Relaxed structures: MgIrCu2

One point defect at a time was put into MgIrCu2: Mg-on-Cu antisite; Ir vacancy; O interstitial. The perfect cell has 32 atoms. Its lattice was held, and the atoms relaxed.

MgIrCu2 (P4/mmm), relaxed in PBEsol (VASP):
{"group": "P4/mmm", "cell": {"a": 3.792, "c": 3.668}, "sites": [["Cu", "2e", 0, 0.5, 0.5], ["Ir", "1c", 0.5, 0.5, 0], ["Mg", "1a", 0, 0, 0]]}

A neutral Mg-on-Cu antisite in MgIrCu2 (P4/mmm), 32-atom cell, relaxed in r2SCAN (VASP):
{"group": "Immm", "cell": {"a": 7.553, "b": 7.553, "c": 14.921}, "sites": [["Cu", "2b", 0, 0.5, 0.5], ["Cu", "2c", 0, 0, 0.5], ["Cu", "2d", 0, 0.5, 0], ["Cu", "4i", 0, 0, 0.249], ["Cu", "4j", 0, 0.5, 0.2488], ["Cu", "8k", 0.25, 0.25, 0.25], ["Cu", "8n", 0.2453, 0.2491, 0.5], ["Ir", "8l", 0, 0.2474, 0.3741], ["Ir", "8l", 0, 0.2498, 0.1254], ["Mg", "2a", 0, 0, 0], ["Mg", "8m", 0.2421, 0.5, 0.3706], ["Mg", "8m", 0.2499, 0, 0.3749]]}

A neutral Mg-on-Cu antisite in MgIrCu2 (P4/mmm), 32-atom cell, relaxed in PBEsol (VASP):
{"group": "Immm", "cell": {"a": 7.585, "b": 7.585, "c": 14.672}, "sites": [["Cu", "2b", 0, 0.5, 0.5], ["Cu", "2c", 0, 0, 0.5], ["Cu", "2d", 0, 0.5, 0], ["Cu", "4i", 0, 0, 0.249], ["Cu", "4j", 0, 0.5, 0.249], ["Cu", "8k", 0.25, 0.25, 0.25], ["Cu", "8n", 0.2459, 0.2493, 0.5], ["Ir", "8l", 0, 0.2478, 0.3741], ["Ir", "8l", 0, 0.2508, 0.1258], ["Mg", "2a", 0, 0, 0], ["Mg", "8m", 0.2425, 0.5, 0.3707], ["Mg", "8m", 0.2495, 0, 0.375]]}

A neutral Ir vacancy in MgIrCu2 (P4/mmm), 32-atom cell, relaxed in r2SCAN (VASP):
{"group": "I4/mmm", "cell": {"a": 7.553, "c": 14.921}, "sites": [["Cu", "16n", 0, 0.2497, 0.3728], ["Cu", "16n", 0, 0.2506, 0.1235], ["Ir", "2a", 0, 0, 0], ["Ir", "4c", 0, 0.5, 0], ["Ir", "4d", 0, 0.5, 0.25], ["Ir", "4e", 0, 0, 0.2494], ["Mg", "8f", 0.25, 0.25, 0.25], ["Mg", "8h", 0.2427, 0.2427, 0.5]]}

A neutral Ir vacancy in MgIrCu2 (P4/mmm), 32-atom cell, relaxed in PBEsol (VASP):
{"group": "I4/mmm", "cell": {"a": 7.585, "c": 14.672}, "sites": [["Cu", "16n", 0, 0.2487, 0.1273], ["Cu", "16n", 0, 0.2511, 0.3766], ["Ir", "2b", 0, 0, 0.5], ["Ir", "4c", 0, 0.5, 0], ["Ir", "4d", 0, 0.5, 0.25], ["Ir", "4e", 0, 0, 0.2516], ["Mg", "8f", 0.25, 0.25, 0.25], ["Mg", "8h", 0.2426, 0.2426, 0]]}

A neutral O interstitial in MgIrCu2 (P4/mmm), 32-atom cell, relaxed in r2SCAN (VASP):
{"group": "Immm", "cell": {"a": 7.553, "b": 7.553, "c": 14.921}, "sites": [["Cu", "4i", 0, 0, 0.1252], ["Cu", "4i", 0, 0, 0.3709], ["Cu", "4j", 0, 0.5, 0.134], ["Cu", "4j", 0, 0.5, 0.374], ["Cu", "16o", 0.247, 0.2493, 0.3741], ["Ir", "4e", 0.248, 0, 0], ["Ir", "4f", 0.2177, 0, 0.5], ["Ir", "8m", 0.2493, 0.5, 0.253], ["Mg", "4g", 0, 0.2404, 0], ["Mg", "4h", 0, 0.2638, 0.5], ["Mg", "8l", 0, 0.2476, 0.2494], ["O", "2d", 0, 0.5, 0]]}

A neutral O interstitial in MgIrCu2 (P4/mmm), 32-atom cell, relaxed in PBEsol (VASP):
{"group": "Immm", "cell": {"a": 7.585, "b": 7.585, "c": 14.672}, "sites": [["Cu", "4i", 0, 0, 0.1253], ["Cu", "4i", 0, 0, 0.3723], ["Cu", "4j", 0, 0.5, 0.1346], ["Cu", "4j", 0, 0.5, 0.3743], ["Cu", "16o", 0.2479, 0.249, 0.3742], ["Ir", "4e", 0.249, 0, 0], ["Ir", "4f", 0.2225, 0, 0.5], ["Ir", "8m", 0.25, 0.5, 0.2532], ["Mg", "4g", 0, 0.2397, 0], ["Mg", "4h", 0, 0.2612, 0.5], ["Mg", "8l", 0, 0.2477, 0.25], ["O", "2d", 0, 0.5, 0]]}
